Relaxed structures: GeSi2C2Sn

Biaxial strain was applied to GeSi2C2Sn in the (0001) plane. Positive strain is tensile. Indices refer to the conventional cell of the ordered crystal (P3m1). The atoms and the rest of the lattice relaxed, so that the only stress is the imposed one.

GeSi2C2Sn (P3m1), +1.2% biaxial strain in the (0001) plane, relaxed in PBEsol (VASP):
{"group": "P3m1", "cell": {"a": 3.53, "c": 8.701}, "sites": [["C", "1b", "1/3", "2/3", 0.35], ["C", "1c", "2/3", "1/3", 0.6271], ["Ge", "1a", 0, 0, 0.0136], ["Si", "1b", "1/3", "2/3", 0.1319], ["Si", "1c", "2/3", "1/3", 0.413], ["Sn", "1a", 0, 0, 0.7143]]}

GeSi2C2Sn (P3m1), +2.4% biaxial strain in the (0001) plane, relaxed in PBEsol (VASP):
{"group": "P3m1", "cell": {"a": 3.572, "c": 8.663}, "sites": [["C", "1b", "1/3", "2/3", 0.3497], ["C", "1c", "2/3", "1/3", 0.628], ["Ge", "1a", 0, 0, 0.0149], ["Si", "1b", "1/3", "2/3", 0.1306], ["Si", "1c", "2/3", "1/3", 0.4129], ["Sn", "1a", 0, 0, 0.7139]]}

GeSi2C2Sn (P3m1), +3.6% biaxial strain in the (0001) plane, relaxed in PBEsol (VASP):
{"group": "P3m1", "cell": {"a": 3.614, "c": 8.626}, "sites": [["C", "1b", "1/3", "2/3", 0.3493], ["C", "1c", "2/3", "1/3", 0.6289], ["Ge", "1a", 0, 0, 0.0162], ["Si", "1b", "1/3", "2/3", 0.1292], ["Si", "1c", "2/3", "1/3", 0.4128], ["Sn", "1a", 0, 0, 0.7137]]}

GeSi2C2Sn (P3m1), +3.6% biaxial strain in the (0001) plane, other dimensions held, relaxed in PBEsol (VASP):
{"group": "P3m1", "cell": {"a": 3.614, "c": 8.743}, "sites": [["C", "1b", "1/3", "2/3", 0.3487], ["C", "1c", "2/3", "1/3", 0.6277], ["Ge", "1a", 0, 0, 0.0163], ["Si", "1b", "1/3", "2/3", 0.1302], ["Si", "1c", "2/3", "1/3", 0.4133], ["Sn", "1a", 0, 0, 0.7138]]}
